Relaxed structures: CaPd2Sb

Films of CaPd2Sb were cut with (001), (100) or (110) faces. Each has the bulk's composition, and bare surfaces. Indices refer to the conventional cell of the ordered crystal (Pnma). The in-plane lattice was held at the bulk's, and all atoms relaxed.

The (001) surface of CaPd2Sb (Pnma), 9.1 Å film, relaxed in r2SCAN:
24
Lattice="7.6328 0 0 0 7.1994 0 0 0 21.0108" pbc="T T F"
Sb 6.733 5.4 6.412
Ca 3.61 1.8 6.826
Pd 1.319 4.051 7.248
Pd 1.319 6.748 7.248
Pd 6.157 0.357 7.899
Pd 6.157 3.243 7.899
Ca 3.91 5.4 8.235
Sb 0.823 1.8 8.359
Ca 0.022 5.4 9.529
Sb 4.853 1.8 9.737
Pd 2.539 0.403 9.881
Pd 2.539 3.197 9.881
Pd 5.094 4.002 11.13
Pd 5.094 6.797 11.13
Sb 2.78 5.4 11.273
Ca 7.611 1.8 11.482
Sb 6.81 5.4 12.652
Ca 3.723 1.8 12.775
Pd 1.475 3.957 13.112
Pd 1.475 6.842 13.112
Pd 6.314 0.451 13.763
Pd 6.314 3.149 13.763
Ca 4.023 5.4 14.185
Sb 0.9 1.8 14.599

The (001) surface of CaPd2Sb (Pnma), 9.1 Å film, relaxed in PBEsol:
24
Lattice="7.5349 0 0 0 7.1725 0 0 0 21.0108" pbc="T T F"
Sb 6.67 5.379 6.46
Ca 3.566 1.793 6.87
Pd 1.321 4.043 7.295
Pd 1.321 6.715 7.295
Pd 6.087 0.347 7.948
Pd 6.087 3.239 7.948
Ca 3.871 5.379 8.266
Sb 0.8 1.793 8.359
Ca 0.018 5.379 9.561
Sb 4.783 1.793 9.75
Pd 2.486 0.406 9.901
Pd 2.486 3.18 9.901
Pd 5.049 3.992 11.109
Pd 5.049 6.766 11.109
Sb 2.752 5.379 11.26
Ca 7.517 1.793 11.449
Ca 3.664 1.793 12.745
Sb 6.735 5.379 12.652
Pd 1.448 3.934 13.063
Pd 1.448 6.825 13.063
Pd 6.214 0.457 13.716
Pd 6.214 3.129 13.716
Ca 3.969 5.379 14.141
Sb 0.865 1.793 14.551

The (100) surface of CaPd2Sb (Pnma), 11.3 Å film, relaxed in r2SCAN:
24
Lattice="7.1994 0 0 0 6.1282 0 0 0 23.1911" pbc="T T F"
Pd 0.389 5.766 6.582
Pd 3.211 5.766 6.582
Sb 5.4 1.128 6.733
Ca 1.8 2.088 7.542
Ca 5.4 4.166 7.95
Sb 1.8 5.123 8.692
Pd 3.973 0.566 9.107
Pd 6.826 0.566 9.107
Pd 0.386 3.526 10.257
Pd 3.213 3.526 10.257
Sb 5.4 2.135 10.623
Ca 1.8 0.926 11.416
Ca 5.4 5.202 11.775
Sb 1.8 3.994 12.568
Pd 3.986 2.602 12.934
Pd 6.813 2.602 12.934
Pd 0.373 5.562 14.084
Pd 3.226 5.562 14.084
Sb 5.4 1.005 14.499
Ca 1.8 1.962 15.241
Ca 5.4 4.04 15.649
Sb 1.8 5 16.458
Pd 3.989 0.363 16.609
Pd 6.811 0.363 16.609

The (100) surface of CaPd2Sb (Pnma), 11.3 Å film, relaxed in PBEsol:
24
Lattice="7.1725 0 0 0 6.0661 0 0 0 23.1911" pbc="T T F"
Pd 0.398 5.66 6.643
Pd 3.188 5.66 6.643
Sb 5.379 1.053 6.779
Ca 1.793 2.085 7.564
Ca 5.379 4.079 7.999
Sb 1.793 5.099 8.757
Pd 3.957 0.578 9.128
Pd 6.801 0.578 9.128
Pd 0.389 3.446 10.241
Pd 3.197 3.446 10.241
Sb 5.379 2.095 10.672
Ca 1.793 0.93 11.438
Ca 5.379 5.136 11.753
Sb 1.793 3.971 12.519
Pd 3.975 2.62 12.95
Pd 6.783 2.62 12.95
Pd 0.371 5.488 14.063
Pd 3.215 5.488 14.063
Sb 5.379 0.967 14.434
Ca 1.793 1.987 15.193
Ca 5.379 3.981 15.627
Sb 1.793 5.013 16.412
Pd 3.985 0.406 16.548
Pd 6.774 0.406 16.548

The (110) surface of CaPd2Sb (Pnma), 7.8 Å film, relaxed in r2SCAN:
24
Lattice="10.4922 0 0 0 6.1282 0 0 0 19.4958" pbc="T T F"
Sb 4.439 2.232 6.42
Pd 6.417 0.563 6.788
Pd 1.839 2.809 7.146
Ca 9.25 2.136 7.236
Ca 3.735 5.223 7.157
Pd 0.471 5.21 7.476
Sb 8.366 5.156 7.652
Pd 6.217 3.568 7.878
Sb 1.707 0.872 8.946
Pd 3.792 2.611 9.089
Pd 9.517 0.507 9.63
Ca 6.301 0.856 9.563
Pd 8.213 3.571 9.866
Ca 0.937 3.92 9.932
Pd 3.446 5.676 10.407
Sb 5.531 3.936 10.55
Pd 1.02 0.503 11.618
Sb 9.364 2.092 11.844
Pd 6.766 2.146 12.02
Ca 3.503 2.158 12.339
Ca 8.48 5.2 12.26
Pd 5.398 5.873 12.35
Pd 0.821 3.627 12.708
Sb 2.799 5.296 13.075

The (110) surface of CaPd2Sb (Pnma), 7.8 Å film, relaxed in PBEsol:
24
Lattice="10.4028 0 0 0 6.0661 0 0 0 19.4958" pbc="T T F"
Sb 4.357 2.205 6.443
Pd 6.34 0.574 6.821
Pd 1.812 2.788 7.168
Ca 3.687 5.17 7.213
Ca 9.167 2.122 7.25
Pd 0.445 5.151 7.487
Sb 8.27 5.112 7.666
Pd 6.162 3.505 7.867
Sb 1.666 0.865 8.962
Pd 3.748 2.585 9.111
Pd 9.428 0.492 9.642
Ca 6.249 0.85 9.573
Pd 8.151 3.525 9.854
Ca 0.927 3.883 9.923
Pd 3.428 5.618 10.385
Sb 5.51 3.898 10.534
Pd 1.014 0.472 11.629
Sb 9.309 2.079 11.829
Pd 6.731 2.118 12.009
Ca 8.412 5.155 12.245
Ca 3.489 2.137 12.283
Pd 5.364 5.821 12.328
Pd 0.836 3.607 12.675
Sb 2.819 5.238 13.053
